Relaxed structures: Ba2TiPbO6

Hydrostatic pressure was applied to Ba2TiPbO6. The atoms and the lattice relaxed at each pressure.

Ba2TiPbO6 (P4/mmm), at 7.5 GPa, relaxed in PBE:
{"group": "P4/mmm", "cell": {"a": 4.122, "c": 8.19}, "sites": [["Ba", "2h", 0.5, 0.5, 0.2368], ["O", "2e", 0, 0.5, 0.5], ["O", "2f", 0, 0.5, 0], ["O", "2g", 0, 0, 0.2324], ["Pb", "1b", 0, 0, 0.5], ["Ti", "1a", 0, 0, 0]]}
